Relaxed structures: CSi3

In CSi3, one C atom in 8 was replaced by H, N or P. All runs used one cell of 32 atoms, in which the atoms and the lattice relaxed.

CSi3 (R-3m), relaxed in r2SCAN (VASP):
{"group": "R-3m", "cell": {"a": 3.402, "c": 35.177}, "sites": [["C", "6c", 0, 0, 0.0975], ["Si", "6c", 0, 0, 0.1516], ["Si", "6c", 0, 0, 0.3483], ["Si", "6c", 0, 0, 0.4148]]}

CSi3 (R-3m), relaxed in PBE (VASP):
{"group": "R-3m", "cell": {"a": 3.401, "c": 35.521}, "sites": [["C", "6c", 0, 0, 0.0975], ["Si", "6c", 0, 0, 0.1514], ["Si", "6c", 0, 0, 0.3488], ["Si", "6c", 0, 0, 0.4151]]}

H substituting for C in CSi3 (R-3m), 1 in 8, relaxed in r2SCAN (VASP):
32
Lattice="3.3809 5.8321 0.0159 -3.3596 5.8198 -0.0004 0.0358 3.8996 11.7219" pbc="T T T"
Si 0.006 1.987 0.646
Si -1.633 4.831 0.646
Si 1.539 4.77 0.569
Si 0.036 7.785 0.599
H -0.432 11.387 2.505
Si 1.582 4.792 2.939
Si 0.092 7.812 2.943
Si 0.075 2.113 2.994
Si -1.49 4.826 2.995
C 0.096 5.868 3.541
C -1.59 8.787 3.54
C 1.77 8.78 3.565
Si 0.129 11.712 4.106
Si 0.071 5.947 5.451
Si -1.534 8.726 5.451
Si 1.652 8.712 5.474
Si 0.038 3.902 6.439
Si -2.004 6.602 6.363
Si 2.093 6.586 6.449
Si 0.032 10.157 6.449
C 0.034 3.899 8.343
C -1.69 6.783 8.29
C 1.738 6.804 8.352
C 0.042 9.742 8.352
Si 0.02 7.771 8.771
Si -1.64 10.692 8.939
Si 1.723 10.694 8.933
Si 0.043 13.604 8.932
Si -0.051 7.727 11.092
Si -1.646 10.687 11.297
Si 1.77 10.666 11.297
Si 0.043 13.666 11.295

H substituting for C in CSi3 (R-3m), 1 in 8, relaxed in PBE (VASP):
32
Lattice="3.387 5.826 0.0168 -3.3495 5.8044 0.0004 0.0409 3.8941 11.8261" pbc="T T T"
Si 1.497 4.731 0.579
Si 0.061 7.78 0.601
Si 0.007 1.967 0.68
Si -1.631 4.828 0.679
H -0.422 11.369 2.537
Si 0.089 2.109 3.038
Si -1.48 4.828 3.037
Si 1.586 4.785 2.956
Si 0.114 7.805 2.968
C 0.114 5.872 3.573
C -1.56 8.772 3.574
C 1.784 8.77 3.598
Si 0.154 11.699 4.191
Si 0.084 5.979 5.487
Si -1.481 8.692 5.488
Si 1.643 8.688 5.51
Si -2.017 6.575 6.43
Si 0.049 3.899 6.487
Si 2.118 6.575 6.527
Si 0.051 10.157 6.528
C 0.04 3.893 8.4
C -1.681 6.769 8.358
C 1.74 6.797 8.429
C 0.053 9.718 8.429
Si 0.024 7.753 8.84
Si -1.628 10.669 9.009
Si 1.739 10.675 9.001
Si 0.061 13.583 9.001
Si -0.083 7.685 11.17
Si 1.799 10.626 11.381
Si -1.625 10.672 11.384
Si 0.056 13.668 11.38

N substituting for C in CSi3 (R-3m), 1 in 8, relaxed in r2SCAN (VASP):
{"group": "R3m", "cell": {"a": 6.844, "c": 34.956}, "sites": [["C", "3a", 0, 0, 0.0971], ["C", "9b", 0.0018, 0.5009, 0.9022], ["C", "9b", 0.1675, 0.335, 0.431], ["N", "3a", 0, 0, 0.9029], ["Si", "3a", 0, 0, 0.1515], ["Si", "3a", 0, 0, 0.3485], ["Si", "3a", 0, 0, 0.4154], ["Si", "3a", 0, 0, 0.5849], ["Si", "3a", 0, 0, 0.6518], ["Si", "3a", 0, 0, 0.8507], ["Si", "9b", 0.0003, 0.5001, 0.4146], ["Si", "9b", 0.167, 0.334, 0.6809], ["Si", "9b", 0.1673, 0.3345, 0.1812], ["Si", "9b", 0.1677, 0.3353, 0.985], ["Si", "9b", 0.1697, 0.3393, 0.4855], ["Si", "9b", 0.1731, 0.3462, 0.9186]]}

N substituting for C in CSi3 (R-3m), 1 in 8, relaxed in PBE (VASP):
{"group": "R3m", "cell": {"a": 6.821, "c": 35.378}, "sites": [["C", "3a", 0, 0, 0.9027], ["C", "9b", 0.0017, 0.5008, 0.9023], ["C", "9b", 0.1672, 0.3345, 0.4313], ["N", "3a", 0, 0, 0.0969], ["Si", "3a", 0, 0, 0.1488], ["Si", "3a", 0, 0, 0.3488], ["Si", "3a", 0, 0, 0.4155], ["Si", "3a", 0, 0, 0.5841], ["Si", "3a", 0, 0, 0.6505], ["Si", "3a", 0, 0, 0.8487], ["Si", "9b", 0, 0.5, 0.585], ["Si", "9b", 0.0015, 0.5007, 0.6518], ["Si", "9b", 0.0019, 0.5009, 0.152], ["Si", "9b", 0.0035, 0.5017, 0.349], ["Si", "9b", 0.0075, 0.5037, 0.8481], ["Si", "9b", 0.0126, 0.5063, 0.4152]]}

P substituting for C in CSi3 (R-3m), 1 in 8, relaxed in r2SCAN (VASP):
{"group": "R3m", "cell": {"a": 6.99, "c": 34.999}, "sites": [["C", "3a", 0, 0, 0.9029], ["C", "9b", 0.1687, 0.3374, 0.2363], ["C", "9b", 0.1703, 0.3406, 0.4307], ["P", "3a", 0, 0, 0.0964], ["Si", "3a", 0, 0, 0.1597], ["Si", "3a", 0, 0, 0.348], ["Si", "3a", 0, 0, 0.4153], ["Si", "3a", 0, 0, 0.5851], ["Si", "3a", 0, 0, 0.6506], ["Si", "3a", 0, 0, 0.8481], ["Si", "9b", 0.0002, 0.5001, 0.5856], ["Si", "9b", 0.005, 0.5025, 0.346], ["Si", "9b", 0.0426, 0.5213, 0.4124], ["Si", "9b", 0.1675, 0.335, 0.9864], ["Si", "9b", 0.168, 0.336, 0.4856], ["Si", "9b", 0.1716, 0.3431, 0.1817]]}

P substituting for C in CSi3 (R-3m), 1 in 8, relaxed in PBE (VASP):
{"group": "R3m", "cell": {"a": 6.999, "c": 35.269}, "sites": [["C", "3a", 0, 0, 0.0971], ["C", "9b", 0.0034, 0.5017, 0.0969], ["C", "9b", 0.006, 0.503, 0.9025], ["P", "3a", 0, 0, 0.904], ["Si", "3a", 0, 0, 0.1516], ["Si", "3a", 0, 0, 0.35], ["Si", "3a", 0, 0, 0.4152], ["Si", "3a", 0, 0, 0.5841], ["Si", "3a", 0, 0, 0.6514], ["Si", "3a", 0, 0, 0.8408], ["Si", "9b", 0.0004, 0.5002, 0.4145], ["Si", "9b", 0.0022, 0.5011, 0.3472], ["Si", "9b", 0.0022, 0.5011, 0.848], ["Si", "9b", 0.01, 0.505, 0.1513], ["Si", "9b", 0.1694, 0.3389, 0.9871], ["Si", "9b", 0.1895, 0.379, 0.921]]}
